Relaxed structures: ZnSnCSe

The amount of As in ZnSnCSe was varied, by putting it in place of one Se atom in cells of 32 and 16 atoms. In each cell the atoms and the lattice relaxed.

ZnSnCSe (I212121), relaxed in r2SCAN (VASP):
{"group": "I2_12_12_1", "cell": {"a": 5.211, "b": 5.28, "c": 11.3}, "sites": [["C", "4b", 0.25, 0.4973, 0.5], ["Se", "4a", 0.2214, 0, 0.25], ["Sn", "4c", 0, 0.25, 0.9022], ["Zn", "4c", 0, 0.25, 0.4213]]}

ZnSnCSe (I212121), relaxed in PBEsol (VASP):
{"group": "I2_12_12_1", "cell": {"a": 5.164, "b": 5.265, "c": 11.258}, "sites": [["C", "4b", 0.25, 0.4975, 0.5], ["Se", "4a", 0.2145, 0, 0.25], ["Sn", "4c", 0, 0.25, 0.9013], ["Zn", "4c", 0, 0.25, 0.4233]]}

As substituting for Se in ZnSnCSe (I212121), 12.5% As, relaxed in r2SCAN (VASP):
32
Lattice="5.2647 5.2008 -0.0084 -5.2647 5.2008 0.0084 -0.0178 5.2008 11.3226" pbc="T T T"
As 1.316 2.845 -0.002
Se -1.321 5.038 0.015
Se 1.316 7.941 -0.002
Sn 0.041 1.341 1.677
Sn -0.005 6.498 1.725
Zn 2.598 3.882 1.896
Zn -2.633 3.894 1.957
C -3.947 5.197 2.83
C 1.329 5.199 2.838
C -1.345 7.802 2.825
C 3.931 7.783 2.827
Zn -2.641 6.497 3.722
Zn 2.636 6.496 3.723
Sn -0.007 3.89 3.941
Sn -0.012 9.109 3.927
Se -1.325 5.346 5.663
Se -3.944 7.646 5.664
Se 1.294 7.646 5.662
Se -1.325 10.551 5.663
Sn -2.638 9.109 7.4
Sn 2.622 9.091 7.377
Zn -0.01 6.497 7.605
Zn -0.021 11.697 7.595
C 1.297 5.197 8.496
C -1.305 7.802 8.502
C 1.286 10.4 8.48
C -1.316 12.984 8.491
Zn 0.016 9.083 9.422
Zn -0.017 14.296 9.37
Sn -2.691 11.742 9.649
Sn 2.619 11.699 9.593
Se 3.935 10.239 11.304

As substituting for Se in ZnSnCSe (I212121), 12.5% As, relaxed in PBEsol (VASP):
32
Lattice="5.245 5.1516 -0.0082 -5.245 5.1516 0.0082 -0.0173 5.1516 11.2936" pbc="T T T"
As 1.311 2.87 -0.002
Se -1.308 4.951 0.01
Se 1.311 7.902 -0.002
Sn 0.043 1.329 1.664
Sn -0.005 6.437 1.711
Zn 2.59 3.85 1.936
Zn -2.621 3.855 1.968
C -3.931 5.146 2.82
C 1.32 5.154 2.837
C -1.338 7.726 2.82
C 3.918 7.708 2.82
Zn -2.631 6.432 3.695
Zn 2.625 6.436 3.699
Sn -0.009 3.853 3.942
Sn -0.009 9.021 3.928
Se -1.32 5.33 5.649
Se -3.93 7.539 5.648
Se -1.32 10.483 5.649
Se 1.29 7.539 5.65
Sn 2.614 9.005 7.348
Sn -2.631 9.021 7.369
Zn -0.009 6.432 7.603
Zn -0.02 11.587 7.591
C -1.302 7.726 8.477
C -3.953 10.297 8.486
C 1.285 10.305 8.452
C -1.312 12.859 8.469
Zn -0.019 14.159 9.329
Zn 0.015 9.002 9.353
Sn -2.683 11.633 9.634
Sn 2.61 11.589 9.579
Se 3.913 10.103 11.279

As substituting for Se in ZnSnCSe (I212121), 25% As, relaxed in r2SCAN (VASP):
16
Lattice="-2.6522 2.6027 5.6495 2.6192 -2.6113 5.6379 5.2506 5.1924 -0.0194" pbc="T T T"
Sn 0.042 1.354 1.684
Zn 2.585 3.872 1.89
C 1.327 -0.005 2.811
C 3.906 2.588 2.791
Zn 2.645 1.268 3.738
Sn 5.245 3.894 3.894
As 3.928 0.238 5.627
Se 1.285 2.42 5.643
Se 6.559 2.424 5.61
Se 3.913 5.324 5.627
Sn 2.6 3.872 7.356
Zn -0.022 1.281 7.586
C 1.281 -0.026 8.468
C 3.932 2.562 8.457
Zn 5.235 3.872 9.333
Sn 2.55 1.32 9.618

As substituting for Se in ZnSnCSe (I212121), 25% As, relaxed in PBEsol (VASP):
16
Lattice="-2.6416 2.576 5.6449 2.6106 -2.5852 5.6346 5.2261 5.1345 -0.0188" pbc="T T T"
Sn 0.041 1.337 1.675
Zn 2.572 3.831 1.93
C 1.322 -0.008 2.805
C 3.895 2.559 2.785
Zn 2.635 1.255 3.701
Sn 5.225 3.848 3.903
As 3.913 0.281 5.625
Se 1.285 2.354 5.633
Se 6.522 2.354 5.61
Se 3.897 5.3 5.62
Sn 2.591 3.828 7.337
Zn -0.016 1.266 7.6
C 1.279 -0.03 8.464
C 3.909 2.533 8.456
Zn 5.207 3.829 9.309
Sn 2.536 1.305 9.623
